Tetragonal Ba4Ti3SnS12 from first principles

Ba4Ti3SnS12 was modelled from BaTiO3 (P4mm) by replacing O by S, then replacing 25% of the Ti by Sn in an ordered pattern.

VASP relaxed the cell in r2SCAN, with PBE PAW potentials (S, Ti_sv, Sn_d, Ba_sv_GW), a 520 eV cutoff, Gaussian smearing of 0.1 eV. That geometry also served for the hybrid HSE06 (VASP). A copy was also relaxed with PBEsol (VASP).

Computing times, on virtual CPUs of a shared Intel Xeon server
Method | k-points | One run
r2SCAN (VASP) | 5×5×5 | 5.2 min on 16 CPUs
PBEsol (VASP) | 5×5×5 | 4.9 min on 8 CPUs
HSE06 (VASP) | 3×3×3 | 41 min on 16 CPUs
One run is the wall time to compute the 20-atom cell from scratch, at fixed geometry with those k-points, plus any analysis of its bands, orbitals and charges, which differs between methods.

A machine-learned potential finds that this structure, once disturbed, distorts and gains at least 31 meV per atom. The formation energy's elemental references include the S8 molecule.

Property | r2SCAN | HSE06 | PBEsol
Band gap (eV) | 0.21 | 0.66 | 0.13
Formation energy (eV/atom) | −1.708 | n/a | −1.515
Volume per atom (Å³) | 23.47 | n/a | 22.54

The r2SCAN gap is so narrow that the bands may be crossed or inverted. The machine-learned potential SevenNet-l3i5 has no result, as it relaxes the crystal to another structure.

data_Ba4Ti3SnS12
_symmetry_space_group_name_H-M 'I4mm'
_symmetry_Int_Tables_number 107
_cell_length_a 9.661
_cell_length_b 9.661
_cell_length_c 10.058
_cell_angle_alpha 90
_cell_angle_beta 90
_cell_angle_gamma 90
loop_
_atom_site_label
_atom_site_fract_x
_atom_site_fract_y
_atom_site_fract_z
S1 0 0 0.2521
S2 0 0 0.7431
S3 0 0.5 0.244
S4 0 0.2558 0.9755
S5 0 0.2503 0.4949
Sn1 0 0 0.0131
Ti1 0 0 0.5208
Ti2 0 0.5 0.0243
Ba1 0.2474 0.2474 0.2517

Ti has 6 S at 2.21 to 2.82 Å; Sn has 6 S at 2.40 to 2.71 Å.